Crystal record: CdSiS2 (P-6m2)

The starting structure is that of InSe (P6_3/mmc), with Se replaced by S and In replaced by equal parts of Cd and Si in one ordered arrangement.

We optimised the atoms and lattice with plane-wave rev-vdW-DF2 in VASP, keeping the symmetry.

Computing times, on virtual CPUs of a shared server
Method | k-points | One run
rev-vdW-DF2 (VASP) | 11×11×3 | not given
rSCAN (GPAW) | 11×11×3 | 3.3 min on 8 CPUs
One run is the wall time to compute the 8-atom cell from scratch, at fixed geometry with those k-points, plus any analysis of its bands, orbitals and charges, which differs between methods.

The density of states is a broadened average over interpolated bands, and can be 20% or more from the value at the Fermi level itself. The formation energy's elemental references include the S8 molecule.

The crystal is hexagonal (P-6m2). Its primitive cell in extended XYZ format, in Å:
8
Lattice="4.1093 0 0 -2.0546 3.5587 0 0 0 12.2798" pbc="T T T"
Si 0 2.372 7.499
Si 0 2.372 4.781
S 0 0 4.665
S 0 2.372 9.73
S 0 2.372 2.55
S 0 0 7.615
Cd 0 0 1.354
Cd 0 0 10.926

Property | rev-vdW-DF2
Formation energy (eV/atom) | −0.207
Volume per atom (Å³) | 22.45
Density of states at E_F (states/eV per atom) | 0.19

It has no band gap in rev-vdW-DF2.